Relaxed structures: InGa2AsSb2

One point defect at a time was put into InGa2AsSb2: As-on-Ga antisite (next to 4 Sb); As-on-Sb antisite (next to 4 Ga). The perfect cell has 24 atoms. Its lattice was held, and the atoms relaxed.

InGa2AsSb2 (P3m1), relaxed in r2SCAN (VASP):
{"group": "P3m1", "cell": {"a": 4.334, "c": 10.67}, "sites": [["As", "1b", "1/3", "2/3", 0.4047], ["Ga", "1a", 0, 0, 0.0064], ["Ga", "1c", "2/3", "1/3", 0.3391], ["In", "1b", "1/3", "2/3", 0.6519], ["Sb", "1a", 0, 0, 0.7588], ["Sb", "1c", "2/3", "1/3", 0.0892]]}

A neutral As-on-Ga antisite (next to 4 Sb) in InGa2AsSb2 (P3m1), 24-atom cell, relaxed in r2SCAN (VASP):
{"group": "P3m1", "cell": {"a": 8.668, "c": 10.67}, "sites": [["As", "1a", 0, 0, 0.997], ["As", "1c", "2/3", "1/3", 0.5918], ["As", "3d", 0.1677, 0.3353, 0.597], ["Ga", "1b", "1/3", "2/3", 0.663], ["Ga", "3d", 0.002, 0.501, 0.9947], ["Ga", "3d", 0.3338, 0.1669, 0.6565], ["In", "1c", "2/3", "1/3", 0.3458], ["In", "3d", 0.1692, 0.3384, 0.3503], ["Sb", "1a", 0, 0, 0.2557], ["Sb", "1b", "1/3", "2/3", 0.9112], ["Sb", "3d", 0.3442, 0.1721, 0.9058], ["Sb", "3d", 0.5002, 0.0003, 0.2409]]}

A neutral As-on-Ga antisite (next to 4 Sb) in InGa2AsSb2 (P3m1), 24-atom cell, relaxed in PBEsol (VASP):
{"group": "P3m1", "cell": {"a": 8.632, "c": 10.635}, "sites": [["As", "1a", 0, 0, 0.9959], ["As", "1c", "2/3", "1/3", 0.5939], ["As", "3d", 0.1675, 0.3349, 0.5971], ["Ga", "1b", "1/3", "2/3", 0.6615], ["Ga", "3d", 0.0028, 0.5014, 0.9953], ["Ga", "3d", 0.3332, 0.1666, 0.656], ["In", "1c", "2/3", "1/3", 0.3477], ["In", "3d", 0.1691, 0.3382, 0.3502], ["Sb", "1a", 0, 0, 0.2533], ["Sb", "1b", "1/3", "2/3", 0.9102], ["Sb", "3d", 0.3449, 0.1725, 0.9058], ["Sb", "3d", 0.5005, 0.0009, 0.2414]]}

A neutral As-on-Sb antisite (next to 4 Ga) in InGa2AsSb2 (P3m1), 24-atom cell, relaxed in r2SCAN (VASP):
{"group": "P3m1", "cell": {"a": 8.668, "c": 10.67}, "sites": [["As", "1a", 0, 0, 0.9096], ["As", "1b", "1/3", "2/3", 0.5911], ["As", "3d", 0.3314, 0.1657, 0.5987], ["Ga", "1a", 0, 0, 0.6725], ["Ga", "1c", "2/3", "1/3", 0.9945], ["Ga", "3d", 0.0002, 0.5001, 0.6611], ["Ga", "3d", 0.1594, 0.3189, 0.989], ["In", "1b", "1/3", "2/3", 0.3411], ["In", "3d", 0.3313, 0.1657, 0.3507], ["Sb", "1c", "2/3", "1/3", 0.2446], ["Sb", "3d", 0.0001, 0.5001, 0.9111], ["Sb", "3d", 0.1647, 0.3294, 0.2382]]}

A neutral As-on-Sb antisite (next to 4 Ga) in InGa2AsSb2 (P3m1), 24-atom cell, relaxed in PBEsol (VASP):
{"group": "P3m1", "cell": {"a": 8.632, "c": 10.635}, "sites": [["As", "1a", 0, 0, 0.9093], ["As", "1b", "1/3", "2/3", 0.5911], ["As", "3d", 0.3315, 0.1657, 0.5992], ["Ga", "1a", 0, 0, 0.6721], ["Ga", "1c", "2/3", "1/3", 0.9944], ["Ga", "3d", 0.0004, 0.5002, 0.661], ["Ga", "3d", 0.1593, 0.3186, 0.9886], ["In", "1b", "1/3", "2/3", 0.341], ["In", "3d", 0.3313, 0.1657, 0.3513], ["Sb", "1c", "2/3", "1/3", 0.2444], ["Sb", "3d", 0.0004, 0.5002, 0.9112], ["Sb", "3d", 0.1646, 0.3292, 0.2378]]}
